Crystal record: CaPd2Sb (R-3m)

CaPd2Sb was modelled from SrPd2Sb (R-3m) by replacing Sr by Ca.

The geometry is from r2SCAN (our DFT code, 500 eV cutoff) under symmetry constraints. Values from the hybrid HSE06 (our DFT code) follow a separate relaxation.

Computing times, on virtual CPUs of a shared AMD EPYC server
Method | k-points | One run
r2SCAN (our DFT code) | 10×10×10 | 49 s on 1 CPU
revTPSS (VASP) | 10×10×10 | not given
HSE06 (our DFT code) | 8×8×8 | 41 s on 4 CPUs
One run is the wall time to compute the 4-atom cell from scratch, at fixed geometry with those k-points, plus any analysis of its bands, orbitals and charges, which differs between methods.

The plasma energy is the unscreened one, from the bands' slopes on the Fermi surface, which was sampled on a fine grid of its own, and not on the k-mesh. It is not the plasmon's energy, which is shifted by transitions between bands. Among metals that have been measured, Drude fits to optical data mostly come within 10% of such values for simple and noble metals. They are up to about 40% lower for transition metals and their compounds, and lower still for strongly correlated ones. The mean over directions is a root mean square, and can be far from the value in any one direction: here the values in the basal plane and along c differ by a factor of up to 2.2. The resistivity is only the part that phonons cause in a perfect, ordered crystal, by the Boltzmann equation with harmonic phonons and no thermal expansion. In tests, half of 74 compounds measured 1.1 to 2 times r2SCAN's value, or 1.2 to 2.1 times PBEsol's, in part from their defects. A quarter measured more, carbides often several times as much, and a few about a third less than was computed. The mean over directions is the inverse of the mean conductivity, and is near a polycrystal's value. HSE06 tends to make a metal's bands too wide and its moments too large, so a GGA is often nearer to measurement.

Property | r2SCAN | HSE06
Formation energy (eV/atom) | −0.776 | −0.917
Volume per atom (Å³) | 21.62 | 21.76
Resistivity from phonons at 300 K (mean over directions), in μΩ cm | 26.5 | n/a
Drude plasma energy (mean over directions), in eV | 5.18 | n/a

It has no band gap in r2SCAN, and the states at the Fermi level are mainly Sb p and Pd d. It has none in HSE06 either. Local-orbital PBEsol in the program SIESTA has no result, as it relaxes the crystal to another structure.

At 0 K, r2SCAN finds no imaginary vibration in a supercell of 256 atoms.

The crystal is trigonal (R-3m). Its primitive cell in extended XYZ format, in Å:
4
Lattice="-4.5894 0 0 2.2947 -3.9745 0 2.2947 1.3248 4.7409" pbc="T T T"
Ca 0 0 0
Pd 0 0 2.903
Pd 0 -2.65 1.838
Sb 2.295 -1.325 2.37